Computed properties of Sc2Mg3Ge (Pm)

Sc2Mg3Ge was built from ScGe2 (Cmcm) by replacing 75% of the Ge by Pb in an ordered pattern, then replacing Pb by Mg.

How was it computed?
Structure relaxed by r2SCAN in our DFT code. Also run on that structure: the hybrid HSE06 (our DFT code). Relaxed separately: PBEsol (our DFT code) and the machine-learned potential PET-OMat-S.

Computing times, on virtual CPUs of a shared AMD EPYC server
Method | k-points | One run
r2SCAN (our DFT code) | 9×9×5 | 98 s on 1 CPU
r2SCAN (VASP) | 9×9×5 | not given
PBEsol (our DFT code) | 9×9×5 | 52 s on 1 CPU
r2SCAN+SOC (our DFT code) | 9×9×5 | 2.1 min on 2 CPUs
MGGAC (VASP) | 9×9×5 | not given
HSE06 (our DFT code) | 7×7×4 | 2 min on 2 CPUs
HISS (our DFT code) | 7×7×4 | 2.1 min on 2 CPUs
PET-OMat-S | n/a | under 1 s on 1 CPU
One run is the wall time to compute the 6-atom cell from scratch, at fixed geometry with those k-points, plus any analysis of its bands, orbitals and charges, which differs between methods.

The cell's proportions changed by 29% as it relaxed. To within 0.02 Å, the relaxed crystal has the higher symmetry Amm2. In a test of crystals so near a higher symmetry, about one in twenty had stopped over 1 meV per atom short of its minimum. HSE06 tends to make a metal's bands too wide and its moments too large, so a GGA is often nearer to measurement. The density of states is a broadened average over interpolated bands, and can be 20% or more from the value at the Fermi level itself.

What does the calculation predict?
Method | Formation energy (eV/atom) | Volume per atom (Å³) | Bulk modulus (GPa) | Density of states at E_F (states/eV per atom)
r2SCAN | −0.179 | 20.99 | n/a | 0.83
HSE06 | n/a | n/a | n/a | 0.67
PBEsol | −0.184 | 20.54 | n/a | 0.90
PET-OMat-S | −0.174 | 21.27 | 50 | n/a

It has no band gap in r2SCAN, and the states at the Fermi level are mainly Sc d. It has none in HSE06 or HISS either.

What is known of its stability?
At 0 K, PET-OMat-S finds no imaginary vibration in a supercell of 48 atoms.

Where are the atoms?
The crystal is monoclinic (Pm). Its primitive cell in POSCAR format:
Sc2Mg3Ge
1.0
4.3097 0.0018 0
0 0 -4.4851
-2.1506 6.5139 0
Sc Mg Ge
2 3 1
Direct
0.0885 0.75 0.1767
0.9017 0.25 0.8043
0.4136 0.75 0.8275
0.5937 0.25 0.187
0.75 0.75 0.5
0.2525 0.25 0.5045